Relaxed structures: Ga3Al5As3Sb5

In Ga3Al5As3Sb5, one As atom in 9 (site 1 of 3) was replaced by S, Ge or Se. All runs used one cell of 48 atoms, in which the atoms and the lattice relaxed.

Ga3Al5As3Sb5 (Cm), relaxed in r2SCAN (our DFT code):
{"group": "Cm", "cell": {"a": 7.325, "b": 4.23, "c": 27.758, "beta": 95.03}, "sites": [["Al", "2a", 0.0016, 0, 0.0048], ["Al", "2a", 0.1245, 0.5, 0.8735], ["Al", "2a", 0.1271, 0, 0.3814], ["Al", "2a", 0.371, 0.5, 0.6129], ["Al", "2a", 0.499, 0, 0.4971], ["As", "2a", 0.2208, 0.5, 0.1623], ["As", "2a", 0.3412, 0.5, 0.5236], ["As", "2a", 0.4693, 0, 0.4079], ["Ga", "2a", 0.2477, 0, 0.7431], ["Ga", "2a", 0.2503, 0.5, 0.251], ["Ga", "2a", 0.3784, 0, 0.1353], ["Sb", "2a", 0.0924, 0.5, 0.7771], ["Sb", "2a", 0.095, 0, 0.2849], ["Sb", "2a", 0.2159, 0, 0.6476], ["Sb", "2a", 0.3464, 0, 0.0392], ["Sb", "2a", 0.4695, 0.5, 0.9083]]}

Ga3Al5As3Sb5 (Cm), relaxed in PBEsol (our DFT code):
{"group": "Cm", "cell": {"a": 7.307, "b": 4.22, "c": 27.693, "beta": 95.02}, "sites": [["Al", "2a", 0.0011, 0.5, 0.5032], ["Al", "2a", 0.1292, 0, 0.3876], ["Al", "2a", 0.373, 0.5, 0.6189], ["Al", "2a", 0.3755, 0, 0.1264], ["Al", "2a", 0.4983, 0.5, 0.9947], ["As", "2a", 0.0309, 0.5, 0.5925], ["As", "2a", 0.1589, 0, 0.4768], ["As", "2a", 0.2793, 0, 0.8381], ["Ga", "2a", 0.1212, 0.5, 0.8635], ["Ga", "2a", 0.2498, 0, 0.7494], ["Ga", "2a", 0.2524, 0.5, 0.2571], ["Sb", "2a", 0.0304, 0, 0.0913], ["Sb", "2a", 0.1533, 0.5, 0.96], ["Sb", "2a", 0.2841, 0.5, 0.3524], ["Sb", "2a", 0.4051, 0.5, 0.7153], ["Sb", "2a", 0.4076, 0, 0.2228]]}

Ga3Al5As3Sb5 (Cm), relaxed in SG4 (VASP):
{"group": "Cm", "cell": {"a": 7.296, "b": 4.215, "c": 27.668, "beta": 95.02}, "sites": [["Al", "2a", 0.0017, 0, 0.0054], ["Al", "2a", 0.1244, 0.5, 0.8735], ["Al", "2a", 0.1271, 0, 0.3813], ["Al", "2a", 0.3707, 0.5, 0.6119], ["Al", "2a", 0.4989, 0, 0.4967], ["As", "2a", 0.2207, 0.5, 0.1621], ["As", "2a", 0.341, 0.5, 0.5228], ["As", "2a", 0.4691, 0, 0.4074], ["Ga", "2a", 0.2474, 0, 0.7427], ["Ga", "2a", 0.2502, 0.5, 0.2507], ["Ga", "2a", 0.3789, 0, 0.1369], ["Sb", "2a", 0.0924, 0.5, 0.7771], ["Sb", "2a", 0.095, 0, 0.2849], ["Sb", "2a", 0.2159, 0, 0.6474], ["Sb", "2a", 0.3468, 0, 0.0404], ["Sb", "2a", 0.4696, 0.5, 0.9088]]}

Ga3Al5As3Sb5 (started in Cm), relaxed in HSE06 (our DFT code):
{"group": "R3m", "cell": {"a": 4.23, "c": 82.971}, "sites": [["Al", "3a", 0, 0, 0.0015], ["Al", "3a", 0, 0, 0.1272], ["Al", "3a", 0, 0, 0.4991], ["Al", "3a", 0, 0, 0.6245], ["Al", "3a", 0, 0, 0.871], ["As", "3a", 0, 0, 0.4693], ["As", "3a", 0, 0, 0.7207], ["As", "3a", 0, 0, 0.8413], ["Ga", "3a", 0, 0, 0.2478], ["Ga", "3a", 0, 0, 0.3784], ["Ga", "3a", 0, 0, 0.7504], ["Sb", "3a", 0, 0, 0.095], ["Sb", "3a", 0, 0, 0.2159], ["Sb", "3a", 0, 0, 0.3463], ["Sb", "3a", 0, 0, 0.5924], ["Sb", "3a", 0, 0, 0.9694]]}

S substituting for As (site 1 of 3) in Ga3Al5As3Sb5 (Cm), 1 in 9, relaxed in r2SCAN (our DFT code) (doubtful: the k-mesh, or the interpolation on it, may be too coarse):
48
Lattice="6.369 -3.6771 0.0007 6.3645 3.6694 0.0004 -2.1204 1.2242 27.5261" pbc="T T T"
Al 4.232 -0.007 0.15
Al 8.499 -0.011 0.15
Al 6.367 -3.664 0.15
Sb 6.365 -1.21 1.1
Sb 4.255 2.439 1.102
Sb 8.47 2.436 1.1
Ga 6.377 -1.29 3.749
Ga 2.181 -1.203 3.749
Ga 4.209 2.466 3.753
As 2.126 1.223 4.497
S 6.366 1.221 4.461
As 10.612 1.214 4.498
Ga 4.248 -2.453 6.939
Ga 2.124 1.222 6.938
Ga 6.368 1.22 6.869
Sb 4.256 0.003 7.829
Sb 8.479 0 7.829
Sb 6.366 3.657 7.829
Al 4.259 0.004 10.516
Al 8.478 0.001 10.516
Al 6.366 3.654 10.516
As 2.13 -1.223 11.198
As 6.369 -1.236 11.199
As 4.238 2.449 11.198
Al 2.127 -1.225 13.67
Al 6.369 -1.232 13.671
Al 4.242 2.447 13.671
As 4.246 -2.451 14.394
As 2.122 1.223 14.394
As 6.367 1.22 14.387
Al 4.247 -2.452 16.859
Al 2.122 1.222 16.858
Al 6.367 1.22 16.854
Sb 4.245 -0.002 17.811
Sb 8.488 -0.005 17.811
Sb 6.364 3.668 17.811
Ga 4.245 -0.002 20.451
Ga 8.49 -0.006 20.451
Ga 6.364 3.668 20.451
Sb 2.123 -1.226 21.385
Sb 6.367 -1.228 21.386
Sb 4.242 2.447 21.39
Al 2.125 -1.226 24.046
Al 6.369 -1.229 24.047
Al 4.244 2.445 24.055
Sb 4.246 -2.448 25.01
Sb 2.119 1.221 25.009
Sb 6.37 1.218 25.009

S substituting for As (site 1 of 3) in Ga3Al5As3Sb5 (Cm), 1 in 9, relaxed in PBEsol (our DFT code) (doubtful: the k-mesh, or the interpolation on it, may be too coarse):
48
Lattice="6.3509 -3.6667 0.0023 6.3481 3.6619 0.0011 -2.1093 1.2178 27.4526" pbc="T T T"
Al 6.349 -3.652 0.148
Al 4.22 -0.008 0.147
Al 8.477 -0.01 0.146
Sb 6.349 -1.204 1.103
Sb 4.245 2.434 1.101
Sb 8.447 2.43 1.103
Ga 6.356 -1.274 3.742
Ga 2.163 -1.203 3.741
Ga 4.198 2.461 3.743
S 6.362 1.212 4.431
As 2.116 1.223 4.491
As 10.581 1.216 4.493
Ga 6.356 1.215 6.842
Ga 4.236 -2.446 6.934
Ga 2.119 1.219 6.933
Sb 4.251 0.006 7.811
Sb 8.456 0.003 7.817
Sb 6.351 3.643 7.811
Al 4.251 0.005 10.494
Al 8.455 0.003 10.498
Al 6.352 3.643 10.494
As 2.128 -1.219 11.168
As 6.353 -1.235 11.169
As 4.227 2.444 11.169
Al 2.124 -1.222 13.641
Al 6.353 -1.23 13.642
Al 4.233 2.441 13.642
As 6.353 1.217 14.341
As 4.237 -2.446 14.352
As 2.119 1.219 14.351
Al 4.238 -2.446 16.813
Al 2.12 1.218 16.812
Al 6.354 1.216 16.805
Sb 4.238 -0.002 17.766
Sb 8.469 -0.005 17.767
Sb 6.351 3.658 17.766
Ga 4.238 -0.003 20.396
Ga 8.472 -0.006 20.396
Ga 6.352 3.658 20.396
Sb 2.121 -1.225 21.325
Sb 6.355 -1.226 21.326
Sb 4.236 2.439 21.332
Al 2.124 -1.226 23.976
Al 6.356 -1.228 23.978
Al 4.238 2.438 23.989
Sb 4.239 -2.443 24.945
Sb 2.117 1.215 24.944
Sb 6.358 1.214 24.942

S substituting for As (site 1 of 3) in Ga3Al5As3Sb5 (Cm), 1 in 9, relaxed in SG4 (VASP) (doubtful: the k-mesh, or the interpolation on it, may be too coarse):
48
Lattice="6.3425 -3.6619 0.0024 6.3396 3.6567 0.0012 -2.106 1.2159 27.4073" pbc="T T T"
Al 8.468 -0.011 0.15
Al 6.341 -3.646 0.153
Al 4.212 -0.008 0.152
Sb 6.341 -1.2 1.112
Sb 4.241 2.43 1.111
Sb 8.434 2.426 1.112
Ga 6.348 -1.271 3.75
Ga 2.16 -1.202 3.748
Ga 4.193 2.457 3.751
S 6.357 1.208 4.427
As 2.113 1.222 4.491
As 10.565 1.214 4.493
Ga 6.349 1.212 6.828
Ga 2.117 1.217 6.93
Ga 10.571 1.213 6.932
Sb 4.248 0.006 7.805
Sb 8.443 0.003 7.812
Sb 6.343 3.635 7.805
Al 4.248 0.005 10.486
Al 8.443 0.003 10.491
Al 6.344 3.635 10.486
As 2.128 -1.217 11.145
As 6.345 -1.236 11.147
As 4.221 2.441 11.147
Al 2.122 -1.22 13.615
Al 6.345 -1.229 13.617
Al 4.227 2.437 13.617
As 4.232 -2.443 14.315
As 2.116 1.217 14.314
As 6.345 1.215 14.301
Al 4.233 -2.443 16.771
Al 2.117 1.216 16.77
Al 6.346 1.214 16.761
Sb 4.233 -0.002 17.729
Sb 8.457 -0.005 17.729
Sb 6.342 3.652 17.729
Ga 4.232 -0.002 20.356
Ga 8.46 -0.006 20.356
Ga 6.343 3.653 20.356
Sb 2.118 -1.223 21.285
Sb 6.345 -1.224 21.286
Sb 4.229 2.436 21.294
Al 2.121 -1.224 23.934
Al 6.347 -1.226 23.935
Al 4.231 2.435 23.948
Sb 4.233 -2.439 24.907
Sb 2.114 1.213 24.906
Sb 6.35 1.212 24.903

Ge substituting for As (site 1 of 3) in Ga3Al5As3Sb5 (Cm), 1 in 9, relaxed in r2SCAN (our DFT code):
48
Lattice="6.3223 -3.6502 0.0015 6.3239 3.6531 0.0007 -2.1026 1.2139 27.8114" pbc="T T T"
Al 4.225 0.007 0.132
Al 8.42 0.008 0.133
Al 6.323 3.642 0.132
Sb 2.121 -1.209 1.118
Sb 6.323 -1.231 1.119
Sb 4.203 2.443 1.118
Ga 6.323 -1.174 3.819
Ga 4.253 2.414 3.818
Ga 8.396 2.415 3.819
As 4.216 -2.434 4.49
As 2.109 1.217 4.49
Ge 6.324 1.218 4.516
Ga 4.216 -2.434 6.936
Ga 2.11 1.217 6.936
Ga 6.325 1.218 6.927
Sb 4.219 0 7.948
Sb 8.432 0.001 7.949
Sb 6.326 3.65 7.948
Al 0.002 0.007 10.611
Al 4.21 -0.005 10.612
Al 8.441 -0.004 10.612
As 6.325 -1.212 11.36
As 4.223 2.431 11.359
As 8.429 2.432 11.36
Al 6.326 -1.215 13.819
Al 4.221 2.433 13.818
Al 8.432 2.434 13.819
As 4.218 -2.436 14.565
As 2.111 1.216 14.565
As 6.326 1.217 14.572
Al 4.218 -2.436 17.024
Al 2.111 1.216 17.024
Al 6.326 1.217 17.029
Sb 0.004 -0.001 18.01
Sb 4.218 -0.002 18.011
Sb 8.435 0 18.012
Ga 0.004 0 20.644
Ga 4.217 -0.002 20.645
Ga 8.432 0.001 20.645
Sb 2.11 -1.219 21.616
Sb 6.326 -1.217 21.616
Sb 4.22 2.433 21.607
Al 2.111 -1.219 24.288
Al 6.326 -1.218 24.288
Al 4.22 2.433 24.275
Sb 2.116 1.218 25.263
Sb 6.324 1.219 25.264
Sb 10.543 1.213 25.265

Ge substituting for As (site 1 of 3) in Ga3Al5As3Sb5 (Cm), 1 in 9, relaxed in PBEsol (our DFT code):
48
Lattice="6.3033 -3.6392 0.0019 6.3046 3.6415 0.001 -2.0949 1.2095 27.7471" pbc="T T T"
Al 4.214 0.008 0.134
Al 8.393 0.009 0.136
Al 6.304 3.628 0.134
Sb 2.116 -1.204 1.126
Sb 6.303 -1.23 1.127
Sb 4.188 2.436 1.126
Ga 6.305 -1.175 3.815
Ga 4.237 2.408 3.814
Ga 8.374 2.409 3.815
As 4.203 -2.427 4.475
As 2.103 1.213 4.474
Ge 6.305 1.214 4.502
Ga 4.204 -2.427 6.918
Ga 2.104 1.213 6.917
Ga 6.306 1.213 6.912
Sb 4.207 0 7.928
Sb 8.406 0.001 7.929
Sb 6.307 3.638 7.928
Al 0.003 0.008 10.585
Al 4.197 -0.006 10.585
Al 8.416 -0.005 10.587
As 6.307 -1.207 11.328
As 4.212 2.422 11.327
As 8.403 2.423 11.328
Al 6.307 -1.211 13.786
Al 4.209 2.424 13.785
Al 8.407 2.425 13.786
As 4.206 -2.429 14.524
As 2.106 1.212 14.523
As 6.308 1.213 14.533
Al 4.206 -2.429 16.982
Al 2.106 1.212 16.981
Al 6.308 1.213 16.988
Sb 0.005 -0.001 17.972
Sb 4.206 -0.003 17.973
Sb 8.41 -0.001 17.975
Ga 0.006 0 20.597
Ga 4.206 -0.004 20.598
Ga 8.408 0 20.599
Sb 2.105 -1.216 21.568
Sb 6.308 -1.214 21.569
Sb 4.208 2.425 21.557
Al 2.106 -1.216 24.232
Al 6.308 -1.215 24.233
Al 4.208 2.425 24.216
Sb 2.111 1.214 25.21
Sb 6.305 1.214 25.212
Sb 10.512 1.207 25.212

Ge substituting for As (site 1 of 3) in Ga3Al5As3Sb5 (Cm), 1 in 9, relaxed in SG4 (VASP):
48
Lattice="6.2912 -3.6322 0.0024 6.2936 3.6364 0.0012 -2.0891 1.2062 27.7307" pbc="T T T"
Al 4.207 0.01 0.135
Al 8.375 0.011 0.137
Al 6.292 3.622 0.135
Sb 2.114 -1.201 1.138
Sb 6.292 -1.229 1.14
Sb 4.18 2.434 1.138
Ga 6.293 -1.172 3.825
Ga 4.23 2.404 3.824
Ga 8.359 2.406 3.825
As 4.196 -2.423 4.475
As 2.1 1.211 4.474
Ge 6.295 1.212 4.502
Ga 4.197 -2.423 6.915
Ga 2.1 1.211 6.914
Ga 6.295 1.212 6.909
Sb 4.2 0 7.93
Sb 8.392 0.002 7.932
Sb 6.297 3.633 7.93
Al 0.004 0.008 10.585
Al 4.19 -0.006 10.586
Al 8.402 -0.004 10.587
As 6.296 -1.204 11.321
As 4.206 2.418 11.319
As 8.388 2.42 11.321
Al 6.297 -1.209 13.777
Al 4.203 2.42 13.775
Al 8.393 2.421 13.777
As 4.199 -2.425 14.505
As 2.103 1.209 14.504
As 6.298 1.211 14.515
Al 2.103 1.21 16.958
Al 6.297 1.211 16.966
Al 10.493 1.211 16.96
Sb 0.007 -0.001 17.958
Sb 4.2 -0.004 17.959
Sb 8.396 -0.001 17.96
Ga 0.006 0 20.579
Ga 4.198 -0.004 20.581
Ga 8.392 0.002 20.582
Sb 4.201 2.421 21.54
Sb 2.101 -1.214 21.553
Sb 6.297 -1.211 21.555
Al 2.103 -1.214 24.213
Al 6.298 -1.212 24.214
Al 4.202 2.421 24.195
Sb 2.11 1.211 25.199
Sb 6.294 1.213 25.202
Sb 10.494 1.205 25.202

Ge substituting for As (site 1 of 3) in Ga3Al5As3Sb5 (Cm), 1 in 9, relaxed in HSE06 (our DFT code):
48
Lattice="6.3361 -3.6581 0.0003 6.3359 3.6579 0.0001 -2.1112 1.2189 27.7491" pbc="T T T"
Al 4.234 0.006 0.124
Al 8.437 0.006 0.124
Al 6.336 3.646 0.124
Sb 2.125 -1.212 1.093
Sb 6.336 -1.234 1.093
Sb 4.21 2.447 1.093
Ga 6.336 -1.184 3.782
Ga 4.255 2.421 3.781
Ga 8.417 2.421 3.782
As 4.224 -2.439 4.469
As 2.112 1.219 4.468
Ge 6.336 1.22 4.491
Ga 4.225 -2.439 6.919
Ga 2.113 1.219 6.919
Ga 6.337 1.219 6.914
Sb 0 -0.001 7.93
Sb 4.225 0 7.93
Sb 8.448 0 7.931
Al 0.001 0.007 10.594
Al 4.218 -0.004 10.594
Al 8.456 -0.004 10.594
As 6.337 -1.215 11.334
As 4.229 2.436 11.334
As 8.444 2.436 11.334
Al 6.337 -1.218 13.799
Al 4.226 2.437 13.799
Al 8.447 2.437 13.799
As 4.225 -2.439 14.538
As 2.113 1.219 14.537
As 6.337 1.219 14.543
Al 4.225 -2.439 17.003
Al 2.113 1.219 17.003
Al 6.336 1.219 17.007
Sb 0.001 0.001 17.972
Sb 4.224 -0.001 17.972
Sb 8.449 -0.001 17.972
Ga 0.002 0.001 20.614
Ga 4.224 -0.002 20.614
Ga 8.448 0 20.614
Sb 2.112 -1.22 21.57
Sb 6.337 -1.219 21.571
Sb 4.225 2.438 21.563
Al 2.112 -1.22 24.239
Al 6.337 -1.22 24.239
Al 4.224 2.438 24.228
Sb 2.116 1.221 25.2
Sb 6.333 1.221 25.2
Sb 10.56 1.215 25.2

Se substituting for As (site 1 of 3) in Ga3Al5As3Sb5 (Cm), 1 in 9, relaxed in r2SCAN (our DFT code) (doubtful: the k-mesh, or the interpolation on it, may be too coarse):
48
Lattice="6.3783 -3.6825 0.001 6.3756 3.6779 0.0005 -2.1226 1.2255 27.571" pbc="T T T"
Al -0.001 0.007 0.126
Al 4.244 -0.004 0.127
Al 8.508 -0.006 0.127
Sb 6.376 -1.221 1.075
Sb 4.255 2.449 1.075
Sb 8.494 2.448 1.075
Ga 6.383 -1.36 3.72
Ga 2.243 -1.167 3.719
Ga 4.148 2.511 3.722
Se 6.379 1.223 4.445
As 2.127 1.226 4.504
As 10.629 1.221 4.505
Ga 4.254 -2.456 6.958
Ga 2.127 1.225 6.957
Ga 6.379 1.223 6.971
Sb 0.002 0.002 7.868
Sb 4.251 -0.004 7.868
Sb 8.506 -0.005 7.87
Al 4.259 0 10.56
Al 8.499 -0.001 10.561
Al 6.378 3.671 10.56
As 2.13 -1.227 11.236
As 6.379 -1.232 11.236
As 4.25 2.452 11.236
Al 2.129 -1.228 13.71
Al 6.379 -1.231 13.711
Al 4.251 2.452 13.71
As 4.253 -2.456 14.426
As 2.126 1.225 14.426
As 6.378 1.224 14.423
Al 4.254 -2.456 16.891
Al 2.127 1.225 16.89
Al 6.378 1.224 16.889
Sb 0.001 -0.001 17.84
Sb 4.253 -0.002 17.841
Sb 8.503 -0.003 17.841
Ga 0.002 -0.001 20.48
Ga 4.253 -0.003 20.481
Ga 8.504 -0.004 20.481
Sb 2.127 -1.228 21.414
Sb 6.378 -1.229 21.414
Sb 4.251 2.452 21.412
Al 2.129 -1.229 24.075
Al 6.38 -1.23 24.076
Al 4.253 2.451 24.075
Sb 4.254 -2.456 25.033
Sb 2.127 1.225 25.032
Sb 6.378 1.223 25.032

Se substituting for As (site 1 of 3) in Ga3Al5As3Sb5 (Cm), 1 in 9, relaxed in PBEsol (our DFT code) (doubtful: the k-mesh, or the interpolation on it, may be too coarse):
48
Lattice="6.3603 -3.6721 0.0023 6.3582 3.6685 0.0011 -2.1127 1.2197 27.4977" pbc="T T T"
Al -0.001 0.009 0.125
Al 4.231 -0.004 0.126
Al 8.486 -0.006 0.126
Sb 6.359 -1.216 1.078
Sb 4.244 2.443 1.077
Sb 8.47 2.441 1.078
Ga 6.364 -1.348 3.714
Ga 2.228 -1.166 3.713
Ga 4.144 2.501 3.716
Se 6.368 1.216 4.428
As 2.12 1.224 4.494
As 10.597 1.219 4.496
Ga 4.243 -2.45 6.945
Ga 2.122 1.222 6.944
Ga 6.364 1.219 6.95
Sb 0.002 0 7.849
Sb 4.241 -0.003 7.85
Sb 8.484 -0.005 7.854
Al 4.249 0 10.534
Al 8.476 -0.001 10.537
Al 6.362 3.659 10.534
As 2.126 -1.224 11.204
As 6.362 -1.23 11.205
As 4.24 2.445 11.204
Al 2.125 -1.225 13.678
Al 6.363 -1.229 13.679
Al 4.241 2.444 13.678
As 4.243 -2.45 14.383
As 2.122 1.221 14.382
As 6.362 1.22 14.379
Al 4.244 -2.45 16.845
Al 2.123 1.22 16.844
Al 6.363 1.219 16.842
Sb 0.004 -0.003 17.795
Sb 4.244 -0.003 17.796
Sb 8.482 -0.004 17.796
Ga 0.005 -0.002 20.425
Ga 4.244 -0.005 20.427
Ga 8.483 -0.005 20.427
Sb 6.364 -1.227 21.356
Sb 4.243 2.443 21.354
Sb 8.482 2.441 21.356
Al 2.126 -1.228 24.008
Al 6.366 -1.229 24.009
Al 4.244 2.442 24.008
Sb 4.246 -2.451 24.968
Sb 2.124 1.219 24.967
Sb 6.364 1.218 24.967

Se substituting for As (site 1 of 3) in Ga3Al5As3Sb5 (Cm), 1 in 9, relaxed in SG4 (VASP) (doubtful: the k-mesh, or the interpolation on it, may be too coarse):
48
Lattice="6.3525 -3.6676 0.0022 6.3503 3.6639 0.0011 -2.1104 1.2184 27.4543" pbc="T T T"
Al -0.001 0.01 0.128
Al 4.225 -0.005 0.129
Al 8.477 -0.007 0.129
Sb 6.351 -1.213 1.085
Sb 4.24 2.439 1.085
Sb 8.458 2.437 1.085
Ga 6.356 -1.347 3.72
Ga 2.226 -1.165 3.719
Ga 4.138 2.498 3.722
Se 6.36 1.215 4.421
As 2.118 1.223 4.495
As 10.585 1.217 4.497
Ga 4.238 -2.447 6.943
Ga 2.12 1.22 6.942
Ga 6.356 1.217 6.939
Sb 0.003 -0.002 7.845
Sb 4.237 -0.002 7.846
Sb 8.472 -0.005 7.85
Al 4.245 0.001 10.528
Al 8.465 0 10.531
Al 6.354 3.653 10.528
As 2.124 -1.222 11.183
As 6.355 -1.23 11.184
As 4.233 2.443 11.184
Al 2.123 -1.223 13.654
Al 6.355 -1.228 13.655
Al 4.236 2.441 13.655
As 4.238 -2.447 14.347
As 2.119 1.22 14.346
As 6.354 1.218 14.341
Al 4.239 -2.447 16.804
Al 2.12 1.219 16.803
Al 6.355 1.218 16.8
Sb 4.238 -0.003 17.76
Sb 8.471 -0.004 17.76
Sb 6.353 3.661 17.76
Ga 0.004 -0.002 20.387
Ga 4.238 -0.004 20.388
Ga 8.472 -0.005 20.388
Sb 6.355 -1.225 21.317
Sb 4.237 2.441 21.315
Sb 8.471 2.439 21.317
Al 2.123 -1.226 23.966
Al 6.357 -1.227 23.967
Al 4.239 2.44 23.967
Sb 4.24 -2.447 24.93
Sb 2.121 1.218 24.929
Sb 6.356 1.217 24.929
